Computed properties of BaPt (R-3m)

This crystal was derived from BaIr (R-3m) by replacing Ir by Pt.

How was it computed?
Structure relaxed by r2SCAN in our DFT code. Relaxed separately: the hybrid HSE06 (our DFT code).

Computing times, on virtual CPUs of a shared AMD EPYC server
Method | k-points | One run
r2SCAN (our DFT code) | 10×10×10 | 87 s on 1 CPU
LAK (VASP) | 10×10×10 | not given
HSE06 (our DFT code) | 8×8×8 | 48 s on 8 CPUs
One run is the wall time to compute the 4-atom cell from scratch, at fixed geometry with those k-points, plus any analysis of its bands, orbitals and charges, which differs between methods.

In a related crystal, the Drude plasma energy (mean over directions) still moved with a finer grid through the Fermi surface. The plasma energy is the unscreened one, from the bands' slopes on the Fermi surface, which was sampled on a fine grid of its own, and not on the k-mesh. It is not the plasmon's energy, which is shifted by transitions between bands. Among metals that have been measured, Drude fits to optical data mostly come within 10% of such values for simple and noble metals. They are up to about 40% lower for transition metals and their compounds, and lower still for strongly correlated ones. The mean over directions is a root mean square. Spin-orbit coupling can matter with Pt: in tests on metals with 5d elements, it lowered the plasma energy by 5% typically and 17% at most. The product ρλ of resistivity and mean free path follows from the Fermi surface alone, which was sampled on a fine grid of its own, and not on the k-mesh. It assumes one mean free path λ for all electrons, and gives neither ρ nor λ by itself. The smaller it is, the less resistivity a thin film's or wire's surfaces add. As a guide to real films it is rough: among metals that have been measured, fits to resistivity against thickness match it for some, and are larger for most, at times tenfold. The mean over directions is a harmonic one. Spin-orbit coupling can matter with Pt: in tests on W and Pt, it raised ρλ by 10 to 25%. HSE06 tends to make a metal's bands too wide and its moments too large, so a GGA is often nearer to measurement.

What does the calculation predict?
Property | r2SCAN | HSE06
Formation energy (eV/atom) | −0.760 | −0.745
Volume per atom (Å³) | 38.29 | 38.47
Drude plasma energy (mean over directions), in eV | 2.09 | n/a
Resistivity times mean free path, ρλ (mean over directions), in 10⁻¹⁶ Ω m² | 38.4 | n/a

It has no band gap in r2SCAN. It has none in HSE06 either.

What is known of its stability?
At 0 K, r2SCAN finds no imaginary vibration in a supercell of 256 atoms, though the machine-learned potential PET-OMat-S finds almost no stiffness against one strain.

Where are the atoms?
The crystal is trigonal (R-3m). Its primitive cell in extended XYZ format, in Å:
4
Lattice="2.2797 3.9486 0 -2.2797 3.9486 0 0 -2.6324 8.5069" pbc="T T T"
Ba 0 0 2.033
Ba 0 5.265 6.474
Pt 0 0 8.504
Pt 0 5.265 0.003